Relaxed structures: Nb

In pure Nb, one Nb atom in 32 was replaced by Si, Gd or Lu. All runs used one cell of 32 atoms, in which the atoms and the lattice relaxed.

Nb (Im-3m), relaxed in PBEsol:
{"group": "Im-3m", "cell": {"a": 3.273}, "sites": [["Nb", "2a", 0, 0, 0]]}

Nb (Im-3m), relaxed in HSE12s:
{"group": "Im-3m", "cell": {"a": 3.291}, "sites": [["Nb", "2a", 0, 0, 0]]}

Si substituting for Nb in Nb (Im-3m), 1 in 32, relaxed in PBEsol:
{"group": "Fm-3m", "cell": {"a": 13.046}, "sites": [["Nb", "4b", 0, 0, 0.5], ["Nb", "8c", 0.25, 0.25, 0.25], ["Nb", "24d", 0, 0.25, 0.25], ["Nb", "24e", 0, 0, 0.2462], ["Nb", "32f", 0.124, 0.124, 0.124], ["Nb", "32f", 0.1257, 0.1257, 0.3743], ["Si", "4a", 0, 0, 0]]}

Si substituting for Nb in Nb (Im-3m), 1 in 32, relaxed in r2SCAN:
{"group": "Fm-3m", "cell": {"a": 13.168}, "sites": [["Nb", "4b", 0, 0, 0.5], ["Nb", "8c", 0.25, 0.25, 0.25], ["Nb", "24d", 0, 0.25, 0.25], ["Nb", "24e", 0, 0, 0.246], ["Nb", "32f", 0.124, 0.124, 0.124], ["Nb", "32f", 0.1257, 0.1257, 0.3743], ["Si", "4a", 0, 0, 0]]}

Gd substituting for Nb in Nb (Im-3m), 1 in 32, spin-polarized, relaxed in PBEsol:
{"group": "Fm-3m", "cell": {"a": 13.145}, "sites": [["Gd", "4a", 0, 0, 0], ["Nb", "4b", 0, 0, 0.5], ["Nb", "8c", 0.25, 0.25, 0.25], ["Nb", "24d", 0, 0.25, 0.25], ["Nb", "24e", 0, 0, 0.2516], ["Nb", "32f", 0.1244, 0.1244, 0.3756], ["Nb", "32f", 0.1284, 0.1284, 0.1284]]}

Gd substituting for Nb in Nb (Im-3m), 1 in 32, spin-polarized, relaxed in r2SCAN:
{"group": "Fm-3m", "cell": {"a": 13.281}, "sites": [["Gd", "4a", 0, 0, 0], ["Nb", "4b", 0, 0, 0.5], ["Nb", "8c", 0.25, 0.25, 0.25], ["Nb", "24d", 0, 0.25, 0.25], ["Nb", "24e", 0, 0, 0.252], ["Nb", "32f", 0.1243, 0.1243, 0.3757], ["Nb", "32f", 0.1289, 0.1289, 0.1289]]}

Lu substituting for Nb in Nb (Im-3m), 1 in 32, relaxed in PBEsol:
{"group": "Fm-3m", "cell": {"a": 13.14}, "sites": [["Lu", "4a", 0, 0, 0], ["Nb", "4b", 0, 0, 0.5], ["Nb", "8c", 0.25, 0.25, 0.25], ["Nb", "24d", 0, 0.25, 0.25], ["Nb", "24e", 0, 0, 0.2495], ["Nb", "32f", 0.1242, 0.1242, 0.3758], ["Nb", "32f", 0.1286, 0.1286, 0.1286]]}

Lu substituting for Nb in Nb (Im-3m), 1 in 32, relaxed in r2SCAN:
{"group": "Fm-3m", "cell": {"a": 13.271}, "sites": [["Lu", "4a", 0, 0, 0], ["Nb", "4b", 0, 0, 0.5], ["Nb", "8c", 0.25, 0.25, 0.25], ["Nb", "24d", 0, 0.25, 0.25], ["Nb", "24e", 0, 0, 0.25], ["Nb", "32f", 0.1243, 0.1243, 0.3757], ["Nb", "32f", 0.1288, 0.1288, 0.1288]]}

Lu substituting for Nb in Nb (Im-3m), 1 in 32, relaxed in HSE06:
{"group": "Fm-3m", "cell": {"a": 13.229}, "sites": [["Lu", "4a", 0, 0, 0], ["Nb", "4b", 0, 0, 0.5], ["Nb", "8c", 0.25, 0.25, 0.25], ["Nb", "24d", 0, 0.25, 0.25], ["Nb", "24e", 0, 0, 0.2512], ["Nb", "32f", 0.124, 0.124, 0.376], ["Nb", "32f", 0.1295, 0.1295, 0.1295]]}

Lu substituting for Nb in Nb (Im-3m), 1 in 32, relaxed in HSE12s:
{"group": "Fm-3m", "cell": {"a": 13.229}, "sites": [["Lu", "4a", 0, 0, 0], ["Nb", "4b", 0, 0, 0.5], ["Nb", "8c", 0.25, 0.25, 0.25], ["Nb", "24d", 0, 0.25, 0.25], ["Nb", "24e", 0, 0, 0.2512], ["Nb", "32f", 0.1241, 0.1241, 0.3759], ["Nb", "32f", 0.1295, 0.1295, 0.1295]]}
